Relaxed structures: Cs2AgBiBr6

In Cs2AgBiBr6, a fraction x of the Br atoms was replaced by I. Every composition used one cell of 10 atoms with 6 of these sites, and the atoms and the lattice relaxed.

Cs2AgBiI2Br4 (I4/mmm), unstable to distortion according to a learned potential, relaxed in PBEsol (VASP):
{"group": "I4/mmm", "cell": {"a": 7.969, "c": 11.814}, "sites": [["Ag", "2b", 0, 0, 0.5], ["Bi", "2a", 0, 0, 0], ["Br", "8h", 0.2474, 0.2474, 0.5], ["Cs", "4d", 0, 0.5, 0.25], ["I", "4e", 0, 0, 0.2578]]}

Cs2AgBiI4Br2 (I4/mmm), unstable to distortion according to a learned potential, relaxed in r2SCAN (VASP):
{"group": "I4/mmm", "cell": {"a": 8.57, "c": 11.422}, "sites": [["Ag", "2b", 0, 0, 0.5], ["Bi", "2a", 0, 0, 0], ["Br", "4e", 0, 0, 0.2505], ["Cs", "4d", 0, 0.5, 0.25], ["I", "8h", 0.246, 0.246, 0.5]]}

Cs2AgBiI5Br (I4mm), unstable to distortion according to a learned potential, relaxed in r2SCAN (VASP):
{"group": "I4mm", "cell": {"a": 8.576, "c": 11.792}, "sites": [["Ag", "2a", 0, 0, 0.4896], ["Bi", "2a", 0, 0, 0.0047], ["Br", "2a", 0, 0, 0.2504], ["Cs", "4b", 0, 0.5, 0.2517], ["I", "2a", 0, 0, 0.7467], ["I", "8c", 0.2463, 0.2463, 0.5013]]}

Cs2AgBiI6 (Fm-3m), unstable to distortion according to a learned potential, relaxed in r2SCAN (VASP):
{"group": "Fm-3m", "cell": {"a": 12.143}, "sites": [["Ag", "4b", 0, 0, 0.5], ["Bi", "4a", 0, 0, 0], ["Cs", "8c", 0.25, 0.25, 0.25], ["I", "24e", 0, 0, 0.2534]]}
